Tetragonal NaAlZr2O6 from first principles

This crystal was modelled from NaInZr2O6 (P4/mmm; itself made from SrHfO3 by substitution) by replacing In by Al.

Structure relaxed by PBEsol in the program VASP. Relaxed separately: the machine-learned potential MACE-MPA-0.

Computing times, on virtual CPUs of a shared server
Method | k-points | One run
PBEsol (VASP) | 7×7×4 | 1.7 min on 1 CPU
MACE-MPA-0 | n/a | under 1 s on 1 CPU
One run is the wall time to compute the 10-atom cell from scratch, at fixed geometry with those k-points, plus any analysis of its bands, orbitals and charges, which differs between methods.

A machine-learned potential finds that this structure, once disturbed, distorts and gains at least 621 meV per atom. The density of states is a broadened average over interpolated bands, and can be 20% or more from the value at the Fermi level itself. The orbitals' densities at the program's own Fermi level add up to more than the PBEsol density of states. Two such values in three are over 10% too low, and some by half.

Property | PBEsol | MACE-MPA-0
Formation energy (eV/atom) | −2.387 | −2.386
Volume per atom (Å³) | 13.18 | 14.07
Density of states at E_F (states/eV per atom) | 0.08 | n/a

It has no band gap in PBEsol, and the states at the Fermi level are mainly O p.

At 0 K, MACE-MPA-0 finds it unstable, with imaginary vibration at the zone centre (down to 331i cm⁻¹).

Tetragonal, P4/mmm (No. 123), with a = 4.028 Å, c = 8.125 Å
O 4i (0, 1/2, 0.193), 1a (0, 0, 0), 1b (0, 0, 1/2)
Na 1d (1/2, 1/2, 1/2)
Zr 2g (0, 0, 0.242)
Al 1c (1/2, 1/2, 0)